Relaxed structures: FePt

The outermost plane of Fe on both faces of a (110) film of FePt was replaced by Co, Ni or Mo. The film has 8 atoms in its cell. They relaxed, at the in-plane lattice that an earlier step gave it.

A (110) film of FePt, about 8 Å thick, with Mo for the outermost Fe, spin-polarized, relaxed in PBEsol (Quantum ESPRESSO) (doubtful):
8
Lattice="3.7204 0 0 0 3.7951 0 0 0 18.6335" pbc="T T F"
Pt 1.86 0 6.487
Mo 0 1.898 6.451
Fe 0 0 8.241
Pt 1.86 1.898 8.379
Pt 1.86 0 10.254
Fe 0 1.898 10.392
Pt 1.86 1.898 12.147
Mo 0 0 12.182
